Relaxed structures: Cd2Hg3Se2Te3

Biaxial strain was applied to Cd2Hg3Se2Te3 in the (001) plane. Positive strain is tensile. Indices refer to the conventional cell of the ordered crystal (Imm2). On the tetragonal axes of the simpler crystal in which Cd and Hg aren't told apart, (001) is of the type {001}. The atoms and the rest of the lattice relaxed, so that the only stress is the imposed one.

Cd2Hg3Se2Te3 (Imm2), relaxed in PBE (CP2K):
{"group": "Imm2", "cell": {"a": 4.61, "b": 4.613, "c": 32.298}, "sites": [["Cd", "2b", 0, 0.5, 0.4057], ["Cd", "2b", 0, 0.5, 0.6024], ["Hg", "2b", 0, 0.5, 0.1946], ["Hg", "2b", 0, 0.5, 0.8004], ["Hg", "2b", 0, 0.5, 0.9978], ["Se", "2a", 0, 0, 0.1475], ["Se", "2a", 0, 0, 0.9507], ["Te", "2a", 0, 0, 0.3534], ["Te", "2a", 0, 0, 0.5503], ["Te", "2a", 0, 0, 0.7473]]}

Cd2Hg3Se2Te3 (Imm2), -3% biaxial strain in the (001) plane, relaxed in PBEsol (VASP):
{"group": "Imm2", "cell": {"a": 4.373, "b": 4.374, "c": 32.905}, "sites": [["Cd", "2b", 0, 0.5, 0.3975], ["Cd", "2b", 0, 0.5, 0.5946], ["Hg", "2b", 0, 0.5, 0.0023], ["Hg", "2b", 0, 0.5, 0.1998], ["Hg", "2b", 0, 0.5, 0.8051], ["Se", "2a", 0, 0, 0.352], ["Se", "2a", 0, 0, 0.5492], ["Te", "2a", 0, 0, 0.1471], ["Te", "2a", 0, 0, 0.7525], ["Te", "2a", 0, 0, 0.9499]]}

Cd2Hg3Se2Te3 (Imm2), -3% biaxial strain in the (001) plane, relaxed in PBE (CP2K):
{"group": "Imm2", "cell": {"a": 4.471, "b": 4.474, "c": 33.621}, "sites": [["Cd", "2b", 0, 0.5, 0.4054], ["Cd", "2b", 0, 0.5, 0.6023], ["Hg", "2b", 0, 0.5, 0.1947], ["Hg", "2b", 0, 0.5, 0.8004], ["Hg", "2b", 0, 0.5, 0.9977], ["Se", "2a", 0, 0, 0.1476], ["Se", "2a", 0, 0, 0.9507], ["Te", "2a", 0, 0, 0.3533], ["Te", "2a", 0, 0, 0.5503], ["Te", "2a", 0, 0, 0.7475]]}

Cd2Hg3Se2Te3 (Imm2), -1.5% biaxial strain in the (001) plane, relaxed in PBEsol (VASP):
{"group": "Imm2", "cell": {"a": 4.441, "b": 4.442, "c": 32.226}, "sites": [["Cd", "2a", 0, 0, 0.3974], ["Cd", "2a", 0, 0, 0.5944], ["Hg", "2a", 0, 0, 0.0023], ["Hg", "2a", 0, 0, 0.1998], ["Hg", "2a", 0, 0, 0.8052], ["Se", "2b", 0, 0.5, 0.3521], ["Se", "2b", 0, 0.5, 0.5492], ["Te", "2b", 0, 0.5, 0.147], ["Te", "2b", 0, 0.5, 0.7526], ["Te", "2b", 0, 0.5, 0.9499]]}

Cd2Hg3Se2Te3 (Imm2), -1.5% biaxial strain in the (001) plane, relaxed in PBE (CP2K):
{"group": "Imm2", "cell": {"a": 4.54, "b": 4.544, "c": 32.956}, "sites": [["Cd", "2b", 0, 0.5, 0.4055], ["Cd", "2b", 0, 0.5, 0.6024], ["Hg", "2b", 0, 0.5, 0.1947], ["Hg", "2b", 0, 0.5, 0.8004], ["Hg", "2b", 0, 0.5, 0.9977], ["Se", "2a", 0, 0, 0.1476], ["Se", "2a", 0, 0, 0.9507], ["Te", "2a", 0, 0, 0.3533], ["Te", "2a", 0, 0, 0.5503], ["Te", "2a", 0, 0, 0.7474]]}

Cd2Hg3Se2Te3 (Imm2), +1.5% biaxial strain in the (001) plane, relaxed in PBEsol (VASP):
{"group": "Imm2", "cell": {"a": 4.576, "b": 4.577, "c": 30.853}, "sites": [["Cd", "2b", 0, 0.5, 0.3973], ["Cd", "2b", 0, 0.5, 0.5941], ["Hg", "2b", 0, 0.5, 0.0023], ["Hg", "2b", 0, 0.5, 0.1998], ["Hg", "2b", 0, 0.5, 0.8054], ["Se", "2a", 0, 0, 0.3523], ["Se", "2a", 0, 0, 0.5492], ["Te", "2a", 0, 0, 0.1468], ["Te", "2a", 0, 0, 0.7529], ["Te", "2a", 0, 0, 0.9499]]}

Cd2Hg3Se2Te3 (Imm2), +1.5% biaxial strain in the (001) plane, relaxed in PBE (CP2K):
{"group": "Imm2", "cell": {"a": 4.679, "b": 4.682, "c": 31.621}, "sites": [["Cd", "2b", 0, 0.5, 0.4058], ["Cd", "2b", 0, 0.5, 0.6024], ["Hg", "2b", 0, 0.5, 0.1944], ["Hg", "2b", 0, 0.5, 0.8004], ["Hg", "2b", 0, 0.5, 0.9978], ["Se", "2a", 0, 0, 0.1474], ["Se", "2a", 0, 0, 0.9507], ["Te", "2a", 0, 0, 0.3536], ["Te", "2a", 0, 0, 0.5503], ["Te", "2a", 0, 0, 0.7472]]}

Cd2Hg3Se2Te3 (Imm2), +3% biaxial strain in the (001) plane, relaxed in PBEsol (VASP):
{"group": "Imm2", "cell": {"a": 4.644, "b": 4.644, "c": 30.144}, "sites": [["Cd", "2b", 0, 0.5, 0.3972], ["Cd", "2b", 0, 0.5, 0.5939], ["Hg", "2b", 0, 0.5, 0.0023], ["Hg", "2b", 0, 0.5, 0.1998], ["Hg", "2b", 0, 0.5, 0.8056], ["Se", "2a", 0, 0, 0.3524], ["Se", "2a", 0, 0, 0.5492], ["Te", "2a", 0, 0, 0.1467], ["Te", "2a", 0, 0, 0.753], ["Te", "2a", 0, 0, 0.9499]]}

Cd2Hg3Se2Te3 (Imm2), +3% biaxial strain in the (001) plane, relaxed in PBE (CP2K):
{"group": "Imm2", "cell": {"a": 4.748, "b": 4.751, "c": 30.933}, "sites": [["Cd", "2b", 0, 0.5, 0.406], ["Cd", "2b", 0, 0.5, 0.6024], ["Hg", "2b", 0, 0.5, 0.1943], ["Hg", "2b", 0, 0.5, 0.8005], ["Hg", "2b", 0, 0.5, 0.9978], ["Se", "2a", 0, 0, 0.1473], ["Se", "2a", 0, 0, 0.9507], ["Te", "2a", 0, 0, 0.3537], ["Te", "2a", 0, 0, 0.5503], ["Te", "2a", 0, 0, 0.747]]}

Cd2Hg3Se2Te3 (Imm2), +3% biaxial strain in the (001) plane, other dimensions held, relaxed in PBEsol (VASP):
{"group": "Imm2", "cell": {"a": 4.644, "b": 4.644, "c": 31.551}, "sites": [["Cd", "2a", 0, 0, 0.3974], ["Cd", "2a", 0, 0, 0.5943], ["Hg", "2a", 0, 0, 0.0021], ["Hg", "2a", 0, 0, 0.1998], ["Hg", "2a", 0, 0, 0.8052], ["Se", "2b", 0, 0.5, 0.3522], ["Se", "2b", 0, 0.5, 0.5492], ["Te", "2b", 0, 0.5, 0.147], ["Te", "2b", 0, 0.5, 0.7528], ["Te", "2b", 0, 0.5, 0.9499]]}

Cd2Hg3Se2Te3 (Imm2), +3% biaxial strain in the (001) plane, other dimensions held, relaxed in PBE (CP2K):
{"group": "Imm2", "cell": {"a": 4.748, "b": 4.751, "c": 32.298}, "sites": [["Cd", "2a", 0, 0, 0.4056], ["Cd", "2a", 0, 0, 0.6023], ["Hg", "2a", 0, 0, 0.1947], ["Hg", "2a", 0, 0, 0.8005], ["Hg", "2a", 0, 0, 0.998], ["Se", "2b", 0, 0.5, 0.1474], ["Se", "2b", 0, 0.5, 0.9506], ["Te", "2b", 0, 0.5, 0.3534], ["Te", "2b", 0, 0.5, 0.5503], ["Te", "2b", 0, 0.5, 0.7473]]}
